Computed properties of NbW2RuN4 (P3m1)

NbW2RuN4 was derived from NbMo2RuN4 (P3m1; itself made from MoN by substitution) by replacing Mo by W.

How was it computed?
Structure relaxed by PBEsol in a DFT program. Relaxed separately: the machine-learned potential PET-MAD-S 1.6.

Computing times, on virtual CPUs of a shared AMD EPYC server
Method | k-points | One run
PBEsol | 16×16×4 | 47 s on 1 CPU
r2SCAN | 16×16×4 | 81 s on 1 CPU
HSE06 | 13×13×3 | 56 s on 6 CPUs
HSE12s | 13×13×3 | 61 s on 6 CPUs
PET-MAD-S 1.6 | n/a | under 1 s on 1 CPU
One run is the wall time to compute the 8-atom cell from scratch, at fixed geometry with those k-points, plus any analysis of its bands, orbitals and charges, which differs between methods.

The resistivity is only the part that phonons cause in a perfect, ordered crystal, by the Boltzmann equation with harmonic phonons and no thermal expansion. In tests, half of 74 compounds measured 1.1 to 2 times r2SCAN's value, or 1.2 to 2.1 times PBEsol's, in part from their defects. A quarter measured more, carbides often several times as much, and a few about a third less than was computed. Spin-orbit coupling is left out, and can matter with W: in tests with Ta, W, Re, Ir and Pt, leaving it out put the resistivity 4 to 36% low. With a mean free path under about 3 nm a real metal's resistivity begins to saturate. That is left out, and may be why PBEsol puts titanium's and vanadium's about 25% high. The mean over directions is the inverse of the mean conductivity, and is near a polycrystal's value.

Where are the atoms?
data_NbW2RuN4
_symmetry_space_group_name_H-M 'P3m1'
_symmetry_Int_Tables_number 156
_cell_length_a 2.872
_cell_length_b 2.872
_cell_length_c 11.344
_cell_angle_alpha 90
_cell_angle_beta 90
_cell_angle_gamma 120
loop_
_atom_site_label
_atom_site_fract_x
_atom_site_fract_y
_atom_site_fract_z
N1 0.3333 0.6667 0.3746
N2 0.6667 0.3333 0.6324
N3 0.6667 0.3333 0.8636
N4 0.3333 0.6667 0.1154
Nb1 0 0 0.248
W1 0 0 0.7524
W2 0 0 0.5008
Ru1 0 0 0.0127

What does the calculation predict?
Property | PBEsol | PET-MAD-S 1.6
Formation energy (eV/atom) | −0.421 | −0.370
Volume per atom (Å³) | 10.13 | 10.24
Resistivity from phonons at 300 K (mean over directions), in μΩ cm | 50.4 | n/a
Bulk modulus (GPa) | 321 | 272

It has no band gap in PBEsol, and the states at the Fermi level are mainly Ru d and W d. It has none in HSE06 or HSE12s either.

What is known of its stability?
At 0 K, PBEsol finds no imaginary vibration in a supercell of 400 atoms, though r2SCAN in a DFT program finds an imaginary vibration in a supercell of 400 atoms, which may only come from too few k-points.